Crystal record: TiCuRu2 (R3m)

TiCuRu2 was modelled from TiCuAl2 (R3m; itself made from Al by substitution) by replacing Al by Ru.

Method
The geometry is from PBEsol (VASP, 500 eV cutoff) under symmetry constraints. Values from the machine-learned potential PET-OMat-S follow a separate relaxation.

Computing times, on virtual CPUs of a shared server
Method | k-points | One run
PBEsol (VASP) | 15×15×15 | 2.2 min on 2 CPUs
PET-OMat-S | n/a | under 1 s on 1 CPU
One run is the wall time to compute the 4-atom cell from scratch, at fixed geometry with those k-points, plus any analysis of its bands, orbitals and charges, which differs between methods.

A machine-learned potential finds that this structure, once disturbed, distorts and gains at least 51 meV per atom. The plasma energy is the unscreened one, from the bands' slopes on the Fermi surface, which was sampled on a fine grid of its own, and not on the k-mesh. It is not the plasmon's energy, which is shifted by transitions between bands. Among metals that have been measured, Drude fits to optical data mostly come within 10% of such values for simple and noble metals. They are up to about 40% lower for transition metals and their compounds, and lower still for strongly correlated ones. The mean over directions is a root mean square, and can be far from the value in any one direction: here the values in the basal plane and along c differ by a factor of up to 1.6. The product ρλ of resistivity and mean free path follows from the Fermi surface alone, which was sampled on a fine grid of its own, and not on the k-mesh. It assumes one mean free path λ for all electrons, and gives neither ρ nor λ by itself. The smaller it is, the less resistivity a thin film's or wire's surfaces add. As a guide to real films it is rough: among metals that have been measured, fits to resistivity against thickness match it for some, and are larger for most, at times tenfold. The mean over directions is a harmonic one, and can be far from the value in any one direction: here the values in the basal plane and along c differ by a factor of up to 2.2.

Structure
data_TiCuRu2
_symmetry_space_group_name_H-M 'R3m'
_symmetry_Int_Tables_number 160
_cell_length_a 2.676
_cell_length_b 2.676
_cell_length_c 26.376
_cell_angle_alpha 90
_cell_angle_beta 90
_cell_angle_gamma 120
loop_
_atom_site_label
_atom_site_fract_x
_atom_site_fract_y
_atom_site_fract_z
Ru1 0 0 0.7536
Ru2 0 0 0.4994
Ti1 0 0 0.9988
Cu1 0 0 0.2482

Stability
At 0 K, PET-OMat-S finds it unstable, with imaginary vibration at the zone centre (down to 43i cm⁻¹). In PBEsol it is unstable against its elements.

Properties
Property | PBEsol | PET-OMat-S
Formation energy (eV/atom) | 0.116 | 0.127
Volume per atom (Å³) | 13.63 | 14.17
Drude plasma energy (mean over directions), in eV | 5.18 | n/a
Resistivity times mean free path, ρλ (mean over directions), in 10⁻¹⁶ Ω m² | 6.86 | n/a

It has no band gap in PBEsol, and the states at the Fermi level are mainly Ru d and Ti d.